Relaxed structures: BaS

A uniaxial stress strained BaS along [1-100]. Positive strain is tensile. The atoms and the rest of the lattice relaxed, so that the only stress is the imposed one.

BaS (P63/mmc), relaxed in PBE+D3 (GPAW):
{"group": "P6_3/mmc", "cell": {"a": 4.421, "c": 7.781}, "sites": [["Ba", "2a", 0, 0, 0], ["S", "2c", "1/3", "2/3", 0.25]]}

BaS (P63/mmc), relaxed in r2SCAN (GPAW):
{"group": "P6_3/mmc", "cell": {"a": 4.452, "c": 7.815}, "sites": [["Ba", "2a", 0, 0, 0], ["S", "2c", "1/3", "2/3", 0.25]]}

BaS (P63/mmc), relaxed in PBE (SIESTA):
{"group": "P6_3/mmc", "cell": {"a": 4.433, "c": 7.834}, "sites": [["Ba", "2a", 0, 0, 0], ["S", "2c", "1/3", "2/3", 0.25]]}

BaS (P63/mmc), +0.8% uniaxial strain along [1-100], relaxed in PBEsol (VASP):
{"group": "Cmcm", "cell": {"a": 4.361, "b": 7.638, "c": 7.673}, "sites": [["Ba", "4a", 0, 0, 0], ["S", "4c", 0, 0.332, 0.25]]}

BaS (P63/mmc), +0.8% uniaxial strain along [1-100], relaxed in PBE+D3 (GPAW):
{"group": "Cmcm", "cell": {"a": 4.406, "b": 7.718, "c": 7.772}, "sites": [["Ba", "4a", 0, 0, 0], ["S", "4c", 0, 0.332, 0.25]]}

BaS (P63/mmc), +0.8% uniaxial strain along [1-100], relaxed in PBE (SIESTA):
{"group": "Cmcm", "cell": {"a": 4.416, "b": 7.74, "c": 7.825}, "sites": [["Ba", "4a", 0, 0, 0], ["S", "4c", 0, 0.3318, 0.25]]}

BaS (P63/mmc), +1.6% uniaxial strain along [1-100], relaxed in PBEsol (VASP):
{"group": "Cmcm", "cell": {"a": 4.347, "b": 7.699, "c": 7.664}, "sites": [["Ba", "4a", 0, 0, 0], ["S", "4c", 0, 0.3307, 0.25]]}

BaS (P63/mmc), +1.6% uniaxial strain along [1-100], relaxed in PBE+D3 (GPAW):
{"group": "Cmcm", "cell": {"a": 4.393, "b": 7.779, "c": 7.763}, "sites": [["Ba", "4a", 0, 0, 0], ["S", "4c", 0, 0.3308, 0.25]]}

BaS (P63/mmc), +1.6% uniaxial strain along [1-100], relaxed in PBE (SIESTA):
{"group": "Cmcm", "cell": {"a": 4.4, "b": 7.801, "c": 7.816}, "sites": [["Ba", "4a", 0, 0, 0], ["S", "4c", 0, 0.3304, 0.25]]}

BaS (P63/mmc), +2.4% uniaxial strain along [1-100], relaxed in PBEsol (VASP):
{"group": "Cmcm", "cell": {"a": 4.333, "b": 7.76, "c": 7.654}, "sites": [["Ba", "4a", 0, 0, 0], ["S", "4c", 0, 0.3295, 0.25]]}

BaS (P63/mmc), +2.4% uniaxial strain along [1-100], relaxed in PBE+D3 (GPAW):
{"group": "Cmcm", "cell": {"a": 4.38, "b": 7.841, "c": 7.753}, "sites": [["Ba", "4a", 0, 0, 0], ["S", "4c", 0, 0.3297, 0.25]]}

BaS (P63/mmc), +2.4% uniaxial strain along [1-100], relaxed in r2SCAN (GPAW):
{"group": "Cmcm", "cell": {"a": 4.412, "b": 7.896, "c": 7.787}, "sites": [["Ba", "4a", 0, 0, 0], ["S", "4c", 0, 0.3298, 0.25]]}

BaS (P63/mmc), +2.4% uniaxial strain along [1-100], relaxed in PBE (SIESTA):
{"group": "Cmcm", "cell": {"a": 4.385, "b": 7.863, "c": 7.807}, "sites": [["Ba", "4a", 0, 0, 0], ["S", "4c", 0, 0.3291, 0.25]]}

BaS (P63/mmc), +2.4% uniaxial strain along [1-100], other dimensions held, relaxed in PBEsol (VASP):
{"group": "Cmcm", "cell": {"a": 4.375, "b": 7.76, "c": 7.683}, "sites": [["Ba", "4a", 0, 0, 0], ["S", "4c", 0, 0.3307, 0.25]]}

BaS (P63/mmc), +2.4% uniaxial strain along [1-100], other dimensions held, relaxed in PBE+D3 (GPAW):
{"group": "Cmcm", "cell": {"a": 4.421, "b": 7.841, "c": 7.782}, "sites": [["Ba", "4a", 0, 0, 0], ["S", "4c", 0, 0.3308, 0.25]]}

BaS (P63/mmc), +2.4% uniaxial strain along [1-100], other dimensions held, relaxed in PBE (SIESTA):
{"group": "Cmcm", "cell": {"a": 4.433, "b": 7.863, "c": 7.834}, "sites": [["Ba", "4a", 0, 0, 0], ["S", "4c", 0, 0.3306, 0.25]]}
